TiNbCl6 (Fm-3m)

This crystal was derived from ZrTaCl6 (Fm-3m; itself made from ZrVF6 by substitution) by replacing Ta by Nb, then replacing Zr by Ti.

The geometry is from PBEsol (VASP, 450 eV cutoff) under symmetry constraints. Values from the machine-learned potential SevenNet-0 follow a separate relaxation.

Computing times, on virtual CPUs of a shared server
Method | k-points | One run
PBEsol (VASP) | 7×7×7 | 2 min on 1 CPU
SCAN (VASP) | 7×7×7 | 4.8 min on 1 CPU
SevenNet-0 | n/a | under 1 s on 1 CPU
One run is the wall time to compute the 8-atom cell from scratch, at fixed geometry with those k-points, plus any analysis of its bands, orbitals and charges, which differs between methods.

A machine-learned potential finds that this structure, once disturbed, distorts and gains at least 80 meV per atom. The density of states is a broadened average over interpolated bands, and can be 20% or more from the value at the Fermi level itself.

data_TiNbCl6
_symmetry_space_group_name_H-M 'Fm-3m'
_symmetry_Int_Tables_number 225
_cell_length_a 9.526
_cell_length_b 9.526
_cell_length_c 9.526
_cell_angle_alpha 90
_cell_angle_beta 90
_cell_angle_gamma 90
loop_
_atom_site_label
_atom_site_fract_x
_atom_site_fract_y
_atom_site_fract_z
Cl1 0 0 0.2485
Ti1 0 0 0
Nb1 0 0 0.5

Property | PBEsol | SevenNet-0
Formation energy (eV/atom) | −1.312 | −1.251
Volume per atom (Å³) | 27.02 | 28.81
Bulk modulus (GPa) | n/a | 34
Density of states at E_F (states/eV per atom) | 0.61 | n/a
Shear modulus (GPa) | n/a | 19
Debye temperature from elasticity (K) | n/a | 298
Highest phonon at Γ (cm⁻¹) | n/a | 349

It has no band gap in PBEsol, and the states at the Fermi level are mainly Nb d and Ti d.

At 0 K, local-orbital RPBE in the program SIESTA finds it unstable, with imaginary vibration at the zone centre (down to 53i cm⁻¹).